Crystal record: KBiSeTe (R3m)

KBiSeTe was built from NaBiSeTe (R3m) by replacing Na by K.

r2SCAN: meta-GGA DFT (VASP), gave the structure
HSE06: hybrid DFT (VASP), relaxed for itself

Computing times, on virtual CPUs of a shared AMD EPYC server
Method | k-points | One run
r2SCAN (VASP) | 9×9×9 | 2.9 min on 1 CPU
mBEEF (VASP) | 9×9×9 | 2.8 min on 1 CPU
HSEsol (VASP) | 4×4×4 | 2.5 min on 12 CPUs
HSE06 (VASP) | 4×4×4 | 2.8 min on 12 CPUs
One run is the wall time to compute the 4-atom cell from scratch, at fixed geometry with those k-points, plus any analysis of its bands, orbitals and charges, which differs between methods. Semilocal runs correct the energies, forces and stresses of HSEsol (VASP) and HSE06 (VASP) for a coarse k-mesh, and a single run's time leaves them out.

Spin-orbit coupling is left out of the properties listed below, though the crystal holds Bi and Te. For the thermal conductivity, force constants were fitted to randomly displaced supercells, with k-meshes of their own, for the phonons' Boltzmann equation with three-phonon, four-phonon and isotope scattering. The crystal is perfect, ordered and at its 0 K volume, and conduction and scattering by electrons are left out. With r2SCAN or PBEsol, half of about 90 measured crystals came within a fifth and nine in ten within a factor of 2, not counting the softest and most anharmonic, for which no value is given. Heat that tunnels between modes is added, by Wigner's formula. Where no program gave Born charges under r2SCAN, PBEsol's were used, which in eleven tests changed a value by up to 4%. A random alloy can conduct several times less than an ordered one, and tens of times less if its masses differ widely. A learned potential lacks long-range dipole forces, and is typically 10 to 25% from DFT. The HSE06 k-mesh is coarse, which can put its gap about 0.05 eV off.

The crystal is trigonal (R3m). Its primitive cell in extended XYZ format, in Å:
4
Lattice="-2.2109 3.8294 0 2.2109 3.8294 0 -2.2109 -1.2765 -7.987" pbc="T T T"
K 0 2.553 -7.954
Se 0 2.553 -2.06
Te -2.211 3.829 -5.47
Bi 0 5.106 -3.654

Band gap (eV): r2SCAN gives 1.51, HSE06 gives 1.75
Formation energy (eV/atom): r2SCAN gives −0.821, HSE06 gives −0.761
Volume per atom (Å³): r2SCAN gives 33.81, HSE06 gives 33.71
Mean lattice thermal conductivity at 300 K (W/(m K)): r2SCAN gives 1.28

In r2SCAN the gap is indirect; the valence edge is mainly Se p and Te p; the conduction edge is mainly Bi p. PBEsol in the program VASP disagrees on the mean lattice thermal conductivity at 300 K, giving 1.63 W/(m K). LDA in the program GPAW disagrees on the volume per atom, giving 31.29 Å³.

At 0 K, r2SCAN finds no imaginary vibration at the zone centre.